Relaxed structures: YNiCu

In YNiCu, every Cu atom was replaced by Li, Mn or Ag. Each began in the structure of YNiCu, and the atoms and the lattice relaxed within its symmetry.

YNiCu (Pmma), relaxed in TM (VASP):
{"group": "Pmma", "cell": {"a": 4.03, "b": 3.623, "c": 7.119}, "sites": [["Cu", "2f", 0.25, 0.5, 0.5885], ["Ni", "2f", 0.25, 0.5, 0.9196], ["Y", "2e", 0.25, 0, 0.2353]]}

YNiLi (Pmma), unstable to distortion according to a learned potential, relaxed in PBEsol (our DFT code):
{"group": "Pmma", "cell": {"a": 4.037, "b": 3.551, "c": 8.513}, "sites": [["Li", "2f", 0.25, 0.5, 0.6044], ["Ni", "2f", 0.25, 0.5, 0.9172], ["Y", "2e", 0.25, 0, 0.1761]]}

YNiLi (Pmma), unstable to distortion according to a learned potential, relaxed in TM (VASP):
{"group": "Pmma", "cell": {"a": 4.067, "b": 3.57, "c": 8.318}, "sites": [["Li", "2f", 0.25, 0.5, 0.5974], ["Ni", "2f", 0.25, 0.5, 0.9171], ["Y", "2e", 0.25, 0, 0.1834]]}

YNiMn (Pmma), unstable to distortion according to a learned potential, relaxed in TM (VASP):
{"group": "Pmma", "cell": {"a": 3.741, "b": 4.003, "c": 6.854}, "sites": [["Mn", "2f", 0.25, 0.5, 0.5789], ["Ni", "2f", 0.25, 0.5, 0.9054], ["Y", "2e", 0.25, 0, 0.2464]]}

YNiAg (Pmma), unstable to distortion according to a learned potential, relaxed in PBEsol (our DFT code):
{"group": "Pmma", "cell": {"a": 4.06, "b": 3.531, "c": 8.05}, "sites": [["Ag", "2f", 0.25, 0.5, 0.6072], ["Ni", "2f", 0.25, 0.5, 0.9254], ["Y", "2e", 0.25, 0, 0.203]]}

YNiAg (Pmma), unstable to distortion according to a learned potential, relaxed in TM (VASP):
{"group": "Pmma", "cell": {"a": 4.162, "b": 3.508, "c": 7.961}, "sites": [["Ag", "2f", 0.25, 0.5, 0.6043], ["Ni", "2f", 0.25, 0.5, 0.9268], ["Y", "2e", 0.25, 0, 0.2055]]}

YNiLi (Pmma), held on the lattice of YNiCu, relaxed in r2SCAN (our DFT code):
{"group": "Pmma", "cell": {"a": 4.023, "b": 3.702, "c": 7.121}, "sites": [["Li", "2f", 0.25, 0.5, 0.5903], ["Ni", "2f", 0.25, 0.5, 0.9156], ["Y", "2e", 0.25, 0, 0.2056]]}

YNiLi (Pmma), held on the lattice of YNiCu, relaxed in PBEsol (our DFT code):
{"group": "Pmma", "cell": {"a": 4.006, "b": 3.626, "c": 7.104}, "sites": [["Li", "2f", 0.25, 0.5, 0.5879], ["Ni", "2f", 0.25, 0.5, 0.913], ["Y", "2e", 0.25, 0, 0.2035]]}
